Relaxed structures: GeBi4S7

In GeBi4S7, every Ge atom was replaced by Sn or Pb. Each began in the structure of GeBi4S7, and the atoms and the lattice relaxed within its symmetry.

GeBi4S7 (Cm), relaxed in rev-vdW-DF2 (Quantum ESPRESSO):
{"group": "Cm", "cell": {"a": 13.091, "b": 3.967, "c": 11.914, "beta": 105.11}, "sites": [["Bi", "2a", 0.1346, 0, 0.441], ["Bi", "2a", 0.1591, 0.5, 0.7702], ["Bi", "2a", 0.3026, 0, 0.1705], ["Bi", "2a", 0.4968, 0.5, 0.0125], ["Ge", "2a", 0.3852, 0.5, 0.576], ["S", "2a", 0.021, 0, 0.7849], ["S", "2a", 0.0279, 0.5, 0.5441], ["S", "2a", 0.1598, 0.5, 0.0361], ["S", "2a", 0.249, 0.5, 0.3631], ["S", "2a", 0.2802, 0, 0.652], ["S", "2a", 0.3424, 0, 0.9554], ["S", "2a", 0.4567, 0.5, 0.23]]}

SnBi4S7 (Cm), relaxed in rev-vdW-DF2 (Quantum ESPRESSO):
{"group": "Cm", "cell": {"a": 13.608, "b": 4.008, "c": 11.749, "beta": 104.03}, "sites": [["Bi", "2a", 0.0114, 0, 0.0255], ["Bi", "2a", 0.1274, 0, 0.4368], ["Bi", "2a", 0.1531, 0.5, 0.7706], ["Bi", "2a", 0.3072, 0, 0.167], ["S", "2a", 0.0208, 0, 0.791], ["S", "2a", 0.0285, 0.5, 0.5427], ["S", "2a", 0.1737, 0.5, 0.0299], ["S", "2a", 0.2303, 0.5, 0.3477], ["S", "2a", 0.2656, 0, 0.6539], ["S", "2a", 0.3687, 0, 0.9625], ["S", "2a", 0.4511, 0.5, 0.2398], ["Sn", "2a", 0.3773, 0.5, 0.5682]]}

PbBi4S7 (Cm), relaxed in r2SCAN+rVV10 (VASP):
{"group": "Cm", "cell": {"a": 13.796, "b": 4.008, "c": 11.627, "beta": 103.46}, "sites": [["Bi", "2a", 0.0209, 0, 0.0319], ["Bi", "2a", 0.1243, 0, 0.4356], ["Bi", "2a", 0.1466, 0.5, 0.7667], ["Bi", "2a", 0.3118, 0, 0.1625], ["Pb", "2a", 0.3728, 0.5, 0.5652], ["S", "2a", 0.0204, 0, 0.7956], ["S", "2a", 0.0261, 0.5, 0.5426], ["S", "2a", 0.1816, 0.5, 0.0271], ["S", "2a", 0.2214, 0.5, 0.3443], ["S", "2a", 0.2565, 0, 0.6533], ["S", "2a", 0.384, 0, 0.9681], ["S", "2a", 0.4487, 0.5, 0.2429]]}

PbBi4S7 (Cm), relaxed in rev-vdW-DF2 (Quantum ESPRESSO):
{"group": "Cm", "cell": {"a": 13.841, "b": 4.025, "c": 11.674, "beta": 103.46}, "sites": [["Bi", "2a", 0.0184, 0, 0.0313], ["Bi", "2a", 0.1251, 0, 0.4354], ["Bi", "2a", 0.1488, 0.5, 0.7686], ["Bi", "2a", 0.3102, 0, 0.1648], ["Pb", "2a", 0.3739, 0.5, 0.5647], ["S", "2a", 0.0206, 0, 0.7944], ["S", "2a", 0.0272, 0.5, 0.5418], ["S", "2a", 0.18, 0.5, 0.0282], ["S", "2a", 0.2234, 0.5, 0.3424], ["S", "2a", 0.2579, 0, 0.6544], ["S", "2a", 0.3804, 0, 0.9662], ["S", "2a", 0.4492, 0.5, 0.2436]]}

SnBi4S7 (Cm), held on the lattice of GeBi4S7, relaxed in r2SCAN+rVV10 (VASP):
{"group": "Cm", "cell": {"a": 13.008, "b": 3.954, "c": 11.96, "beta": 105.06}, "sites": [["Bi", "2a", 0.0006, 0, 0.0151], ["Bi", "2a", 0.1312, 0, 0.4363], ["Bi", "2a", 0.1635, 0.5, 0.7733], ["Bi", "2a", 0.3026, 0, 0.1676], ["S", "2a", 0.0243, 0, 0.7911], ["S", "2a", 0.0337, 0.5, 0.5472], ["S", "2a", 0.1629, 0.5, 0.0348], ["S", "2a", 0.2359, 0.5, 0.3511], ["S", "2a", 0.27, 0, 0.6552], ["S", "2a", 0.3481, 0, 0.9579], ["S", "2a", 0.4557, 0.5, 0.2301], ["Sn", "2a", 0.3865, 0.5, 0.5761]]}

SnBi4S7 (Cm), held on the lattice of GeBi4S7, relaxed in rev-vdW-DF2 (Quantum ESPRESSO):
{"group": "Cm", "cell": {"a": 13.09, "b": 3.967, "c": 11.913, "beta": 105.12}, "sites": [["Bi", "2a", 0.1302, 0, 0.438], ["Bi", "2a", 0.1689, 0.5, 0.782], ["Bi", "2a", 0.3016, 0, 0.1731], ["Bi", "2a", 0.4986, 0.5, 0.0128], ["S", "2a", 0.0264, 0, 0.7895], ["S", "2a", 0.0351, 0.5, 0.5456], ["S", "2a", 0.1612, 0.5, 0.0337], ["S", "2a", 0.2361, 0.5, 0.3466], ["S", "2a", 0.2722, 0, 0.656], ["S", "2a", 0.3446, 0, 0.9554], ["S", "2a", 0.455, 0.5, 0.2314], ["Sn", "2a", 0.3854, 0.5, 0.5716]]}
